Relaxed structures: Sn2GeSi

Biaxial strain was applied to Sn2GeSi in the (001) plane. Positive strain is tensile. The atoms and the rest of the lattice relaxed, so that the only stress is the imposed one.

Sn2GeSi (P-4m2), relaxed in revTPSS (VASP):
{"group": "P-4m2", "cell": {"a": 4.304, "c": 6.069}, "sites": [["Ge", "1d", 0, 0, 0.5], ["Si", "1b", 0.5, 0.5, 0], ["Sn", "2g", 0, 0.5, 0.7541]]}

Sn2GeSi (P-4m2), -0.5% biaxial strain in the (001) plane, relaxed in r2SCAN (VASP):
{"group": "P-4m2", "cell": {"a": 4.272, "c": 6.085}, "sites": [["Ge", "1d", 0, 0, 0.5], ["Si", "1b", 0.5, 0.5, 0], ["Sn", "2g", 0, 0.5, 0.7543]]}

Sn2GeSi (P-4m2), -0.5% biaxial strain in the (001) plane, relaxed in revTPSS (VASP):
{"group": "P-4m2", "cell": {"a": 4.282, "c": 6.096}, "sites": [["Ge", "1d", 0, 0, 0.5], ["Si", "1b", 0.5, 0.5, 0], ["Sn", "2g", 0, 0.5, 0.7541]]}

Sn2GeSi (P-4m2), -1% biaxial strain in the (001) plane, relaxed in r2SCAN (VASP):
{"group": "P-4m2", "cell": {"a": 4.251, "c": 6.11}, "sites": [["Ge", "1d", 0, 0, 0.5], ["Si", "1b", 0.5, 0.5, 0], ["Sn", "2g", 0, 0.5, 0.7543]]}

Sn2GeSi (P-4m2), -1% biaxial strain in the (001) plane, relaxed in revTPSS (VASP):
{"group": "P-4m2", "cell": {"a": 4.26, "c": 6.123}, "sites": [["Ge", "1d", 0, 0, 0.5], ["Si", "1b", 0.5, 0.5, 0], ["Sn", "2g", 0, 0.5, 0.7541]]}

Sn2GeSi (P-4m2), -1.5% biaxial strain in the (001) plane, relaxed in r2SCAN (VASP):
{"group": "P-4m2", "cell": {"a": 4.229, "c": 6.135}, "sites": [["Ge", "1d", 0, 0, 0.5], ["Si", "1b", 0.5, 0.5, 0], ["Sn", "2g", 0, 0.5, 0.7543]]}

Sn2GeSi (P-4m2), -1.5% biaxial strain in the (001) plane, relaxed in revTPSS (VASP):
{"group": "P-4m2", "cell": {"a": 4.239, "c": 6.15}, "sites": [["Ge", "1d", 0, 0, 0.5], ["Si", "1b", 0.5, 0.5, 0], ["Sn", "2g", 0, 0.5, 0.754]]}

Sn2GeSi (P-4m2), -1.5% biaxial strain in the (001) plane, other dimensions held, relaxed in r2SCAN (VASP):
{"group": "P-4m2", "cell": {"a": 4.229, "c": 6.06}, "sites": [["Ge", "1d", 0, 0, 0.5], ["Si", "1b", 0.5, 0.5, 0], ["Sn", "2g", 0, 0.5, 0.7543]]}

Sn2GeSi (P-4m2), -1.5% biaxial strain in the (001) plane, other dimensions held, relaxed in revTPSS (VASP):
{"group": "P-4m2", "cell": {"a": 4.239, "c": 6.069}, "sites": [["Ge", "1d", 0, 0, 0.5], ["Si", "1b", 0.5, 0.5, 0], ["Sn", "2g", 0, 0.5, 0.7541]]}
